Computed properties of Ca2Si2As2PBr3 (Cm)

This crystal was modelled from Ca2Si2As3Br3 (Cm; itself made from Bi2Se3 by substitution) by replacing 33.3% of the As by P in an ordered pattern.

Method
We optimised the atoms and lattice with plane-wave PBEsol in VASP, keeping the symmetry. For comparison we relaxed it with the machine-learned potential PET-OMat-S.

Computing times, on virtual CPUs of a shared server
Method | k-points | One run
PBEsol (VASP) | 6×4×6 | 3 min on 2 CPUs
TPSS (VASP) | 6×4×6 | 8 min on 2 CPUs
PBE0 (VASP) | 3×2×3 | 12 min on 2 CPUs
PET-OMat-S | n/a | under 1 s on 1 CPU
One run is the wall time to compute the 10-atom cell from scratch, at fixed geometry with those k-points, plus any analysis of its bands, orbitals and charges, which differs between methods.

A machine-learned potential finds that this structure, once disturbed, distorts and gains at least 7 meV per atom. The formation energy's elemental references include the Br2 molecule and orthorhombic P.

Structure
The crystal is monoclinic (Cm). Its primitive cell in extended XYZ format, in Å:
10
Lattice="0 4.0384 0 0.0262 0 7.0236 9.2131 -2.0192 1.1436" pbc="T T T"
Si 6.732 2.019 2.6
Si 2.293 0 4.987
Ca 1.463 2.019 1.255
Ca 7.604 0 6.919
P 8.673 2.019 1.605
As 5.465 0 2.035
As 3.162 0 2.693
Br 0.541 2.019 3.957
Br 6.679 2.019 5.048
Br 3.572 2.019 6.225

Properties
Property | Method and value
Formation energy (eV/atom) | PBEsol gives −0.701, PET-OMat-S gives −0.702
Volume per atom (Å³) | PBEsol gives 26.12, PET-OMat-S gives 27.78

It has no band gap in PBEsol.

Stability
At 0 K, PET-OMat-S finds it unstable, with imaginary vibration at the zone centre (down to 53i cm⁻¹).